Relaxed structures: ZrCoCu4

One point defect at a time was put into ZrCoCu4: Co vacancy; Zr-on-Co antisite. The perfect cell has 24 atoms. Its lattice was held, and the atoms relaxed.

ZrCoCu4 (F-43m), spin-polarized, relaxed in r2SCAN (VASP):
{"group": "F-43m", "cell": {"a": 6.829}, "sites": [["Co", "4d", 0.25, 0.25, 0.75], ["Cu", "16e", 0.1241, 0.1241, 0.3759], ["Zr", "4a", 0, 0, 0]]}

A neutral Co vacancy in ZrCoCu4 (F-43m), 24-atom cell, spin-polarized, relaxed in r2SCAN (VASP):
{"group": "P-43m", "cell": {"a": 6.829}, "sites": [["Co", "3d", 0, 0, 0.5], ["Cu", "4e", 0.126, 0.126, 0.126], ["Cu", "12i", 0.1241, 0.3734, 0.3734], ["Zr", "4e", 0.2462, 0.2462, 0.7538]]}

A neutral Co vacancy in ZrCoCu4 (F-43m), 24-atom cell, spin-polarized, relaxed in PBEsol (GPAW):
{"group": "P-43m", "cell": {"a": 6.743}, "sites": [["Co", "3d", 0, 0, 0.5], ["Cu", "4e", 0.1258, 0.1258, 0.1258], ["Cu", "12i", 0.1238, 0.3733, 0.3733], ["Zr", "4e", 0.245, 0.245, 0.755]]}

A neutral Zr-on-Co antisite in ZrCoCu4 (F-43m), 24-atom cell, spin-polarized, relaxed in r2SCAN (VASP):
{"group": "P-43m", "cell": {"a": 6.829}, "sites": [["Co", "3d", 0, 0, 0.5], ["Cu", "4e", 0.1267, 0.1267, 0.1267], ["Cu", "12i", 0.1252, 0.3746, 0.3746], ["Zr", "1b", 0.5, 0.5, 0.5], ["Zr", "4e", 0.2384, 0.2384, 0.7616]]}

A neutral Zr-on-Co antisite in ZrCoCu4 (F-43m), 24-atom cell, spin-polarized, relaxed in PBEsol (GPAW):
{"group": "P-43m", "cell": {"a": 6.743}, "sites": [["Co", "3d", 0, 0, 0.5], ["Cu", "4e", 0.1264, 0.1264, 0.1264], ["Cu", "12i", 0.1249, 0.3746, 0.3746], ["Zr", "1b", 0.5, 0.5, 0.5], ["Zr", "4e", 0.237, 0.237, 0.763]]}
